Relaxed structures: Co9AgCu2

In Co9AgCu2, one Cu atom in 8 was replaced by Mn, Pt or Au. All runs used one cell of 48 atoms, in which the atoms and the lattice relaxed.

Co9AgCu2 (C2/m), spin-polarized, relaxed in r2SCAN:
{"group": "C2/m", "cell": {"a": 5.159, "b": 5.161, "c": 10.765, "beta": 103.78}, "sites": [["Ag", "2a", 0, 0, 0], ["Co", "2b", 0, 0.5, 0], ["Co", "4h", 0, 0.2499, 0.5], ["Co", "4i", 0.1693, 0, 0.3385], ["Co", "8j", 0.1607, 0.2502, 0.8217], ["Cu", "4i", 0.1696, 0.5, 0.3391]]}

Co9AgCu2 (C2/m), spin-polarized, relaxed in PBEsol:
{"group": "C2/m", "cell": {"a": 5.03, "b": 5.029, "c": 10.84, "beta": 103.4}, "sites": [["Ag", "2a", 0, 0, 0], ["Co", "2b", 0, 0.5, 0], ["Co", "4h", 0, 0.25, 0.5], ["Co", "4i", 0.1691, 0, 0.3382], ["Co", "8j", 0.1615, 0.2501, 0.8231], ["Cu", "4i", 0.1692, 0.5, 0.3383]]}

Mn substituting for Cu in Co9AgCu2 (C2/m), 1 in 8, spin-polarized, relaxed in r2SCAN:
48
Lattice="-0.0002 -7.3493 0.0026 7.3493 0.0002 -0.0026 -1.8413 -1.8413 10.3447" pbc="T T T"
Co 5.512 -5.512 0.021
Ag 0 -3.674 0.004
Ag 3.674 -3.675 0.001
Ag 0 -0.001 0.001
Ag 3.675 0 0.001
Co 1.837 -7.376 1.847
Co 5.512 -3.665 1.85
Co 1.837 -3.65 1.846
Co 0.025 -1.838 1.846
Co 3.648 -1.838 1.844
Co 5.51 -7.359 1.852
Co 0.009 -5.512 1.852
Co 3.664 -5.513 1.852
Co 0.049 -7.401 3.511
Co 3.623 -7.401 3.512
Cu 1.836 -5.513 3.508
Mn 5.511 -5.513 3.505
Co 0.049 -3.625 3.512
Co 3.623 -3.625 3.509
Cu 1.836 -1.839 3.528
Cu 5.51 -1.839 3.505
Co 1.835 -7.357 5.188
Co 5.51 -7.364 5.167
Co 0.01 -5.515 5.167
Co 3.659 -5.514 5.167
Co 1.836 -3.671 5.186
Co 5.509 -3.664 5.164
Co 0.004 -1.839 5.186
Co 3.667 -1.839 5.185
Cu -0.006 -7.348 6.841
Cu 3.675 -7.348 6.839
Co 5.509 -5.515 6.821
Cu -0.006 -3.68 6.836
Cu 3.675 -3.68 6.839
Co 1.836 -5.515 6.855
Co 1.835 -1.839 6.852
Co 5.509 -1.838 6.852
Co 1.835 -7.353 8.503
Co 5.507 -7.349 8.499
Co -0.006 -5.515 8.492
Co 3.674 -5.516 8.499
Co 1.835 -3.678 8.495
Co 5.509 -3.68 8.49
Co -0.004 -1.84 8.495
Co 3.671 -1.839 8.501
Co -0.005 -7.353 10.301
Co -0.004 -3.678 10.303
Co 3.67 -3.679 10.298

Mn substituting for Cu in Co9AgCu2 (C2/m), 1 in 8, spin-polarized, relaxed in PBEsol:
48
Lattice="0.0001 -7.1141 0.0013 7.1141 -0.0001 -0.0013 -1.7804 -1.7804 10.5442" pbc="T T T"
Co 5.335 -5.336 0.027
Ag 0 -3.557 0
Ag 3.556 -3.557 0.006
Ag 0 -0.001 0.006
Ag 3.557 0 -0.001
Co 1.78 -7.125 1.868
Co 5.334 -7.098 1.869
Co -0.016 -5.335 1.869
Co 3.573 -5.337 1.869
Co 5.336 -3.573 1.868
Co 1.776 -3.548 1.866
Co 0.009 -1.781 1.866
Co 3.546 -1.777 1.866
Co 0.018 -7.133 3.565
Co 3.539 -7.133 3.569
Cu 1.778 -5.336 3.566
Mn 5.335 -5.336 3.567
Co 0.017 -3.54 3.57
Co 3.538 -3.539 3.563
Cu 1.778 -1.779 3.572
Cu 5.335 -1.779 3.565
Co 1.777 -7.119 5.276
Co 5.337 -7.102 5.269
Co -0.015 -5.338 5.27
Co 3.569 -5.335 5.269
Co 1.779 -3.554 5.275
Co 5.333 -3.572 5.268
Co 0.003 -1.778 5.275
Co 3.552 -1.78 5.275
Cu -0.001 -7.115 6.979
Cu 3.557 -7.114 6.975
Co 1.777 -5.336 6.989
Co 5.335 -5.336 6.982
Cu -0.002 -3.559 6.975
Cu 3.556 -3.558 6.978
Co 1.776 -1.781 6.997
Co 5.335 -1.78 6.988
Co 1.778 -7.113 8.683
Co 5.335 -7.122 8.68
Co 0.004 -5.335 8.676
Co 3.549 -5.336 8.68
Co 1.776 -3.562 8.678
Co 5.336 -3.554 8.674
Co -0.005 -1.781 8.678
Co 3.558 -1.779 8.681
Co -0.002 -7.117 10.507
Co -0.001 -3.559 10.518
Co 3.555 -3.559 10.506

Pt substituting for Cu in Co9AgCu2 (C2/m), 1 in 8, spin-polarized, relaxed in r2SCAN:
48
Lattice="0.002 -7.2361 0.0038 7.2361 -0.002 -0.0038 -1.8142 -1.8142 10.6796" pbc="T T T"
Ag 3.613 -0.006 -0.001
Co 1.809 -7.253 1.907
Co 5.431 -7.321 1.854
Co 0.079 -5.428 1.857
Co 3.537 -5.426 1.854
Co 1.81 -3.607 1.906
Co 5.427 -3.542 1.853
Co 0.012 -1.809 1.906
Co 3.603 -1.812 1.904
Co 0.033 -7.272 3.64
Co 3.584 -7.273 3.637
Cu 1.808 -5.43 3.631
Pt 5.425 -5.432 3.564
Co 0.031 -3.588 3.636
Co 3.583 -3.588 3.637
Cu 1.807 -1.812 3.646
Cu 5.425 -1.813 3.627
Co 5.426 -7.259 5.365
Co 1.808 -7.237 5.367
Co 0.017 -5.433 5.366
Co 3.598 -5.431 5.365
Co 1.808 -3.624 5.365
Co 5.423 -3.604 5.363
Co -0.005 -1.811 5.365
Co 3.618 -1.814 5.364
Cu -0.002 -7.239 7.08
Cu 3.617 -7.24 7.074
Co 1.809 -5.433 7.095
Co 5.423 -5.434 7.082
Cu -0.003 -3.622 7.067
Cu 3.616 -3.623 7.076
Co 1.808 -1.811 7.075
Co 5.422 -1.812 7.091
Co 1.811 -7.243 8.786
Co 5.421 -7.24 8.785
Co -0.005 -5.426 8.775
Co 3.617 -5.436 8.785
Co 1.801 -3.621 8.773
Co 5.429 -3.626 8.771
Co -0.002 -1.818 8.773
Co 3.612 -1.81 8.782
Co -0.003 -7.242 10.589
Co -0.003 -3.622 10.646
Co 3.613 -3.624 10.585
Co 3.615 -7.242 10.651
Ag -1.806 -5.425 10.68
Ag 1.798 -5.426 10.675
Ag -1.807 -1.821 10.675

Pt substituting for Cu in Co9AgCu2 (C2/m), 1 in 8, spin-polarized, relaxed in PBEsol:
48
Lattice="-0.0005 -7.1263 0.0008 7.1263 0.0005 -0.0008 -1.7828 -1.7828 10.5906" pbc="T T T"
Co 1.781 -1.782 0.008
Co 5.344 -7.184 1.84
Co 0.056 -5.344 1.84
Co 3.504 -5.345 1.84
Co 5.345 -3.506 1.839
Co 1.781 -7.12 1.87
Co 1.781 -3.57 1.871
Co -0.007 -1.782 1.871
Co 3.569 -1.781 1.87
Co 0.027 -7.155 3.58
Co 3.534 -7.154 3.586
Cu 1.781 -5.345 3.594
Pt 5.344 -5.345 3.564
Co 0.027 -3.536 3.589
Co 3.534 -3.535 3.58
Cu 1.781 -1.782 3.581
Cu 5.344 -1.782 3.593
Co 5.348 -7.155 5.329
Co 1.777 -7.126 5.304
Co 0.028 -5.35 5.33
Co 3.534 -5.341 5.329
Co 1.785 -3.565 5.304
Co 5.339 -3.535 5.329
Co -0.002 -1.778 5.304
Co 3.564 -1.786 5.303
Cu 0.001 -7.129 7.027
Cu 3.559 -7.129 7.01
Co 1.781 -5.346 7.041
Co 5.343 -5.346 7.025
Cu 0.001 -3.562 7.01
Cu 3.56 -3.561 7.026
Co 1.781 -1.782 7.018
Co 5.344 -1.781 7.041
Co 1.79 -7.13 8.719
Co 5.334 -7.125 8.72
Co 3.564 -5.355 8.72
Co -0.003 -5.335 8.719
Co 1.77 -3.561 8.718
Co 5.354 -3.566 8.718
Co 0.002 -1.793 8.718
Co 3.56 -1.772 8.718
Co -0.002 -7.127 10.512
Co 3.562 -3.564 10.511
Co 3.562 -7.126 10.588
Ag -1.78 -5.343 10.586
Ag 1.777 -5.343 10.584
Ag -1.78 -1.785 10.584
Ag 1.778 -1.785 10.585

Au substituting for Cu in Co9AgCu2 (C2/m), 1 in 8, spin-polarized, relaxed in r2SCAN:
48
Lattice="0.0022 -7.2471 0.0031 7.2471 -0.0022 -0.0031 -1.8158 -1.8158 10.684" pbc="T T T"
Ag 3.615 -0.01 0
Co 5.437 -5.437 0.121
Co 5.442 -7.429 1.834
Co 0.177 -5.437 1.837
Co 3.445 -5.432 1.834
Co 5.434 -3.45 1.833
Co 1.811 -7.278 1.919
Co 1.815 -3.597 1.914
Co 0.027 -1.81 1.914
Co 3.594 -1.816 1.916
Au 5.434 -5.44 3.493
Co 0.041 -3.583 3.649
Co 0.044 -7.292 3.655
Co 3.58 -7.294 3.652
Cu 1.811 -5.436 3.659
Co 3.58 -3.583 3.652
Cu 1.809 -1.816 3.67
Cu 5.435 -1.816 3.656
Co 5.438 -7.271 5.373
Co 1.808 -7.248 5.379
Co 0.018 -5.442 5.376
Co 3.603 -5.436 5.373
Co 1.812 -3.629 5.38
Co 5.43 -3.609 5.373
Co -0.004 -1.812 5.38
Co 3.624 -1.819 5.376
Cu -0.003 -7.248 7.094
Cu 3.625 -7.249 7.065
Co 1.814 -5.444 7.101
Co 5.43 -5.444 7.076
Cu -0.004 -3.629 7.066
Cu 3.623 -3.63 7.091
Co 1.814 -1.811 7.074
Co 5.428 -1.812 7.098
Co 1.837 -7.257 8.792
Co 5.41 -7.249 8.79
Co 3.625 -5.464 8.79
Co -0.006 -5.427 8.773
Co 1.799 -3.622 8.772
Co 5.445 -3.633 8.77
Co 0.003 -1.826 8.772
Co 3.615 -1.79 8.789
Co 0 -7.25 10.503
Co 3.621 -3.627 10.5
Co -0.004 -3.628 10.616
Ag -1.806 -5.431 10.683
Ag 1.801 -5.43 10.675
Ag -1.805 -1.823 10.675

Au substituting for Cu in Co9AgCu2 (C2/m), 1 in 8, spin-polarized, relaxed in PBEsol:
48
Lattice="-0.0006 -7.1346 0.0003 7.1346 0.0006 -0.0003 -1.7843 -1.7843 10.5967" pbc="T T T"
Co 5.351 -5.35 0.047
Co 1.783 -1.784 0.013
Co 5.353 -7.227 1.822
Co 0.091 -5.353 1.823
Co 3.474 -5.348 1.822
Co 5.348 -3.475 1.822
Co 1.781 -7.128 1.869
Co 1.785 -3.574 1.87
Co -0.007 -1.782 1.87
Co 3.573 -1.785 1.869
Co 0.04 -7.175 3.584
Co 3.526 -7.175 3.588
Cu 1.783 -5.351 3.599
Au 5.35 -5.351 3.556
Co 0.04 -3.527 3.59
Co 3.526 -3.526 3.584
Cu 1.783 -1.784 3.585
Cu 5.351 -1.784 3.599
Co 5.356 -7.185 5.347
Co 1.778 -7.132 5.31
Co 0.05 -5.357 5.347
Co 3.516 -5.345 5.347
Co 1.788 -3.57 5.311
Co 5.345 -3.517 5.347
Co -0.003 -1.779 5.311
Co 3.569 -1.789 5.309
Cu 0.003 -7.139 7.04
Cu 3.562 -7.139 7.012
Co 5.349 -5.352 7.006
Cu 0.003 -3.564 7.015
Cu 3.563 -3.563 7.039
Co 1.784 -1.783 7.016
Co 1.783 -5.352 7.057
Co 5.35 -1.783 7.057
Co 1.802 -7.143 8.724
Co 5.331 -7.124 8.723
Co 3.577 -5.37 8.723
Co -0.012 -5.338 8.722
Co 1.769 -3.56 8.723
Co 5.364 -3.578 8.721
Co 0.007 -1.798 8.723
Co 3.559 -1.765 8.724
Co -0.001 -7.135 10.507
Co 3.567 -3.568 10.506
Ag -1.781 -5.348 10.591
Ag 1.779 -5.348 10.578
Ag -1.781 -1.788 10.578
Ag 1.78 -1.787 10.589
